Relaxed structures: Ga5As4Sb

Films of Ga5As4Sb with (100) faces were cut to different thicknesses. Each has the bulk's composition, and bare surfaces. Indices refer to the conventional cell of the ordered crystal (Imm2). On the cubic axes of the simpler crystal in which As and Sb aren't told apart, (100) is of the type {110}. The in-plane lattice was held at the bulk's, and all atoms relaxed.

The (100) surface of Ga5As4Sb (Imm2), 4.1 Å film, relaxed in PBEsol (GPAW):
20
Lattice="5.7624 0 0 0 20.4232 0 0 0 15.045" pbc="T T F"
Sb 1.666 0 5.935
As 1.67 4.17 6.248
As 1.67 16.253 6.248
As 1.654 8.185 6.379
As 1.654 12.239 6.379
Ga 2.686 2.123 7.121
Ga 2.686 18.301 7.121
Ga 2.667 6.15 7.294
Ga 2.667 14.273 7.294
Ga 2.59 10.212 7.403
Ga 5.471 0 7.642
Ga 5.548 4.061 7.751
Ga 5.548 16.362 7.751
Ga 5.567 8.089 7.924
Ga 5.567 12.334 7.924
As 4.535 2.027 8.666
As 4.535 18.396 8.666
As 4.551 6.042 8.797
As 4.551 14.382 8.797
Sb 4.547 10.212 9.11

The (100) surface of Ga5As4Sb (Imm2), 6.1 Å film, relaxed in PBEsol (GPAW):
30
Lattice="5.7624 0 0 0 20.4232 0 0 0 17.0899" pbc="T T F"
Sb 1.373 0 6.125
As 1.423 4.154 6.314
As 1.403 8.131 6.27
As 1.403 12.292 6.27
As 1.423 16.269 6.314
Ga 2.682 2.144 6.906
Ga 2.689 6.157 6.922
Ga 2.558 10.212 6.85
Ga 2.689 14.266 6.922
Ga 2.682 18.279 6.906
Ga 0.173 0 8.545
As 4.529 2.082 8.545
Ga 0.286 4.089 8.545
As 4.554 6.102 8.545
Ga 0.35 8.055 8.545
Sb 4.566 10.212 8.545
Ga 0.35 12.368 8.545
As 4.554 14.321 8.545
Ga 0.286 16.334 8.545
As 4.529 18.342 8.545
Ga 2.682 2.144 10.184
Ga 2.689 6.157 10.168
Ga 2.558 10.212 10.24
Ga 2.689 14.266 10.168
Ga 2.682 18.279 10.184
As 1.423 4.154 10.776
As 1.403 8.131 10.82
As 1.403 12.292 10.82
As 1.423 16.269 10.776
Sb 1.373 0 10.965

The (100) surface of Ga5As4Sb (Imm2), 8.2 Å film, relaxed in PBEsol (GPAW):
40
Lattice="5.7624 0 0 0 20.4232 0 0 0 19.1349" pbc="T T F"
Sb 1.42 0 6.025
As 1.431 4.175 6.287
As 1.385 8.13 6.294
As 1.385 12.293 6.294
As 1.431 16.248 6.287
Ga 2.615 2.153 6.976
Ga 2.633 6.168 7.048
Ga 2.48 10.212 6.975
Ga 2.633 14.255 7.048
Ga 2.615 18.27 6.976
Ga 0.043 0 8.306
Ga 0.178 4.088 8.421
Ga 0.178 16.335 8.421
Ga 0.213 8.069 8.478
Ga 0.213 12.355 8.478
As 4.471 2.084 8.562
As 4.483 6.094 8.638
As 4.483 14.33 8.638
As 4.471 18.339 8.562
Sb 4.457 10.212 8.652
Sb 1.576 0 10.483
As 1.602 4.118 10.496
As 1.602 16.305 10.496
As 1.59 8.127 10.573
As 1.59 12.296 10.573
Ga 3.094 2.143 10.657
Ga 3.059 6.123 10.714
Ga 3.059 14.3 10.714
Ga 3.094 18.28 10.657
Ga 2.924 10.212 10.829
Ga 5.514 4.044 12.087
Ga 5.514 16.379 12.087
Ga 5.361 0 12.16
Ga 5.496 8.058 12.158
Ga 5.496 12.365 12.158
As 4.266 2.081 12.841
As 4.312 6.036 12.848
As 4.312 14.387 12.848
As 4.266 18.342 12.841
Sb 4.301 10.212 13.11
